Relaxed structures: NbCr2

In NbCr2, one Nb atom in 8 was replaced by Mg, Sb or Au. All runs used one cell of 24 atoms, in which the atoms and the lattice relaxed.

NbCr2 (Fd-3m), relaxed in optB88-vdW (VASP):
{"group": "Fd-3m", "origin": 2, "cell": {"a": 6.926}, "sites": [["Cr", "16d", 0, 0, 0.5], ["Nb", "8a", 0.125, 0.125, 0.125]]}

NbCr2 (Fd-3m), relaxed in MS1 (VASP):
{"group": "Fd-3m", "origin": 2, "cell": {"a": 6.876}, "sites": [["Cr", "16d", 0, 0, 0.5], ["Nb", "8a", 0.125, 0.125, 0.125]]}

NbCr2 (Fd-3m), relaxed in r2SCAN+rVV10 (VASP):
{"group": "Fd-3m", "origin": 2, "cell": {"a": 6.884}, "sites": [["Cr", "16d", 0, 0, 0.5], ["Nb", "8a", 0.125, 0.125, 0.125]]}

Mg substituting for Nb in NbCr2 (Fd-3m), 1 in 8, relaxed in r2SCAN (our DFT code):
{"group": "P-43m", "cell": {"a": 6.905}, "sites": [["Cr", "4e", 0.375, 0.375, 0.625], ["Cr", "12i", 0.124, 0.124, 0.6258], ["Mg", "1a", 0, 0, 0], ["Nb", "3c", 0, 0.5, 0.5], ["Nb", "4e", 0.247, 0.247, 0.247]]}

Mg substituting for Nb in NbCr2 (Fd-3m), 1 in 8, relaxed in PBEsol (our DFT code):
{"group": "P-43m", "cell": {"a": 6.862}, "sites": [["Cr", "4e", 0.3752, 0.3752, 0.6248], ["Cr", "12i", 0.1242, 0.1242, 0.6256], ["Mg", "1a", 0, 0, 0], ["Nb", "3c", 0, 0.5, 0.5], ["Nb", "4e", 0.2475, 0.2475, 0.2475]]}

Mg substituting for Nb in NbCr2 (Fd-3m), 1 in 8, relaxed in optB88-vdW (VASP):
{"group": "P-43m", "cell": {"a": 6.916}, "sites": [["Cr", "4e", 0.3751, 0.3751, 0.6249], ["Cr", "12i", 0.1239, 0.1239, 0.6261], ["Mg", "1a", 0, 0, 0], ["Nb", "3c", 0, 0.5, 0.5], ["Nb", "4e", 0.2469, 0.2469, 0.2469]]}

Mg substituting for Nb in NbCr2 (Fd-3m), 1 in 8, relaxed in MS1 (VASP):
{"group": "P-43m", "cell": {"a": 6.87}, "sites": [["Cr", "4e", 0.3747, 0.3747, 0.6253], ["Cr", "12i", 0.1237, 0.1237, 0.6256], ["Mg", "1a", 0, 0, 0], ["Nb", "3c", 0, 0.5, 0.5], ["Nb", "4e", 0.2465, 0.2465, 0.2465]]}

Mg substituting for Nb in NbCr2 (Fd-3m), 1 in 8, relaxed in r2SCAN+rVV10 (VASP):
{"group": "P-43m", "cell": {"a": 6.876}, "sites": [["Cr", "4e", 0.3751, 0.3751, 0.6249], ["Cr", "12i", 0.124, 0.124, 0.6258], ["Mg", "1a", 0, 0, 0], ["Nb", "3c", 0, 0.5, 0.5], ["Nb", "4e", 0.247, 0.247, 0.247]]}

Sb substituting for Nb in NbCr2 (Fd-3m), 1 in 8, relaxed in r2SCAN (our DFT code):
{"group": "P-43m", "cell": {"a": 6.91}, "sites": [["Cr", "4e", 0.3752, 0.3752, 0.6248], ["Cr", "12i", 0.1242, 0.1242, 0.6253], ["Nb", "3c", 0, 0.5, 0.5], ["Nb", "4e", 0.2488, 0.2488, 0.2488], ["Sb", "1a", 0, 0, 0]]}

Sb substituting for Nb in NbCr2 (Fd-3m), 1 in 8, relaxed in PBEsol (our DFT code):
{"group": "P-43m", "cell": {"a": 6.867}, "sites": [["Cr", "4e", 0.3754, 0.3754, 0.6246], ["Cr", "12i", 0.1246, 0.1246, 0.625], ["Nb", "3c", 0, 0.5, 0.5], ["Nb", "4e", 0.2489, 0.2489, 0.2489], ["Sb", "1a", 0, 0, 0]]}

Sb substituting for Nb in NbCr2 (Fd-3m), 1 in 8, relaxed in optB88-vdW (VASP):
{"group": "P-43m", "cell": {"a": 6.927}, "sites": [["Cr", "4e", 0.3754, 0.3754, 0.6246], ["Cr", "12i", 0.1246, 0.1246, 0.6246], ["Nb", "3c", 0, 0.5, 0.5], ["Nb", "4e", 0.249, 0.249, 0.249], ["Sb", "1a", 0, 0, 0]]}

Sb substituting for Nb in NbCr2 (Fd-3m), 1 in 8, relaxed in MS1 (VASP):
{"group": "P-43m", "cell": {"a": 6.876}, "sites": [["Cr", "4e", 0.3748, 0.3748, 0.6252], ["Cr", "12i", 0.1238, 0.1238, 0.6249], ["Nb", "3c", 0, 0.5, 0.5], ["Nb", "4e", 0.2483, 0.2483, 0.2483], ["Sb", "1a", 0, 0, 0]]}

Sb substituting for Nb in NbCr2 (Fd-3m), 1 in 8, relaxed in r2SCAN+rVV10 (VASP):
{"group": "P-43m", "cell": {"a": 6.883}, "sites": [["Cr", "4e", 0.3752, 0.3752, 0.6248], ["Cr", "12i", 0.1243, 0.1243, 0.6251], ["Nb", "3c", 0, 0.5, 0.5], ["Nb", "4e", 0.2487, 0.2487, 0.2487], ["Sb", "1a", 0, 0, 0]]}

Au substituting for Nb in NbCr2 (Fd-3m), 1 in 8, relaxed in r2SCAN (our DFT code):
{"group": "P-43m", "cell": {"a": 6.896}, "sites": [["Au", "1a", 0, 0, 0], ["Cr", "4e", 0.3735, 0.3735, 0.6265], ["Cr", "12i", 0.1231, 0.1231, 0.6256], ["Nb", "3c", 0, 0.5, 0.5], ["Nb", "4e", 0.2476, 0.2476, 0.2476]]}

Au substituting for Nb in NbCr2 (Fd-3m), 1 in 8, relaxed in PBEsol (our DFT code):
{"group": "P-43m", "cell": {"a": 6.852}, "sites": [["Au", "1a", 0, 0, 0], ["Cr", "4e", 0.3739, 0.3739, 0.6261], ["Cr", "12i", 0.1232, 0.1232, 0.6257], ["Nb", "3c", 0, 0.5, 0.5], ["Nb", "4e", 0.2478, 0.2478, 0.2478]]}

Au substituting for Nb in NbCr2 (Fd-3m), 1 in 8, relaxed in optB88-vdW (VASP):
{"group": "P-43m", "cell": {"a": 6.911}, "sites": [["Au", "1a", 0, 0, 0], ["Cr", "4e", 0.3738, 0.3738, 0.6262], ["Cr", "12i", 0.1231, 0.1231, 0.6256], ["Nb", "3c", 0, 0.5, 0.5], ["Nb", "4e", 0.2477, 0.2477, 0.2477]]}

Au substituting for Nb in NbCr2 (Fd-3m), 1 in 8, relaxed in MS1 (VASP):
{"group": "P-43m", "cell": {"a": 6.859}, "sites": [["Au", "1a", 0, 0, 0], ["Cr", "4e", 0.3728, 0.3728, 0.6272], ["Cr", "12i", 0.1226, 0.1226, 0.6257], ["Nb", "3c", 0, 0.5, 0.5], ["Nb", "4e", 0.2466, 0.2466, 0.2466]]}

Au substituting for Nb in NbCr2 (Fd-3m), 1 in 8, relaxed in r2SCAN+rVV10 (VASP):
{"group": "P-43m", "cell": {"a": 6.867}, "sites": [["Au", "1a", 0, 0, 0], ["Cr", "4e", 0.3735, 0.3735, 0.6265], ["Cr", "12i", 0.1231, 0.1231, 0.6256], ["Nb", "3c", 0, 0.5, 0.5], ["Nb", "4e", 0.2476, 0.2476, 0.2476]]}
